Orthorhombic Ni2AgCuPd2 from first principles

This crystal was derived from Ni2AgCuIn2 (Amm2; itself made from NiIn by substitution) by replacing In by Pd.

How was it computed?
VASP relaxed the cell in PBEsol, with PBE PAW potentials (Ni, Cu, Pd, Ag), a 500 eV cutoff, Gaussian smearing of 0.1 eV. A copy was also relaxed with the machine-learned potential MACE-MPA-0.

Computing times, on virtual CPUs of a shared server
Method | k-points | One run
PBEsol (VASP) | 9×8×8 | 2.6 min on 4 CPUs
r2SCAN (VASP) | 9×8×8 | 7.8 min on 16 CPUs
MACE-MPA-0 | n/a | under 1 s on 1 CPU
One run is the wall time to compute the 6-atom cell from scratch, at fixed geometry with those k-points, plus any analysis of its bands, orbitals and charges, which differs between methods.

An atom moved by 0.9 Å as the cell relaxed, so its bonds may not be those that it was built with. A machine-learned potential finds that this structure, once disturbed, distorts and gains at least 161 meV per atom. The density of states is a broadened average over interpolated bands, and can be 20% or more from the value at the Fermi level itself. Bulk Ni2AgCuPd2 was computed with parallel spins. At its relaxed geometry under PBEsol, one antiparallel start ends within 15 meV per magnetic atom, so the true order is left open.

Where are the atoms?
The crystal is orthorhombic (Amm2). Its primitive cell in extended XYZ format, in Å:
6
Lattice="3.9802 0 0 0 2.6441 4.3066 0 -2.6441 4.3066" pbc="T T T"
Ni 0 -1.156 6.342
Ni 0 1.156 6.342
Cu 1.99 0 7.087
Ag 0 0 4.09
Pd 1.99 0 1.95
Pd 0 0 0.028

What does the calculation predict?
Property | Method and value
Formation energy (eV/atom) | PBEsol gives 0.356, MACE-MPA-0 gives 0.303
Spin moment per atom (μB) | PBEsol gives 0.26
Volume per atom (Å³) | PBEsol gives 15.11, MACE-MPA-0 gives 16.29
Density of states at E_F (states/eV per atom) | PBEsol gives 1.20

It has no band gap in PBEsol, and the states at the Fermi level are mainly Ni d and Pd d. With 12×11×11 k-points in place of 9×8×8, PBEsol gives a spin moment per atom of 0.23 μB. r2SCAN in the program VASP disagrees on the density of states at E_F, giving 0.82 states/eV per atom. Local-orbital PBE in the program CP2K has no result, as it failed a test of convergence.

What is known of its stability?
At 0 K, MACE-MPA-0 finds it unstable, with imaginary vibration at the zone centre (down to 54i cm⁻¹). In PBEsol it is unstable against its elements.